Relaxed structures: HgZnS2

In HgZnS2, every Zn atom was replaced by Be, Mg or Cd. Each began in the structure of HgZnS2, and the atoms and the lattice relaxed within its symmetry.

HgCdS2 (P4/mmm), held on the lattice of HgZnS2, relaxed in PBEsol (VASP):
{"group": "P4/mmm", "cell": {"a": 3.737, "c": 5.255}, "sites": [["Cd", "1d", 0.5, 0.5, 0.5], ["Hg", "1a", 0, 0, 0], ["S", "1b", 0, 0, 0.5], ["S", "1c", 0.5, 0.5, 0]]}
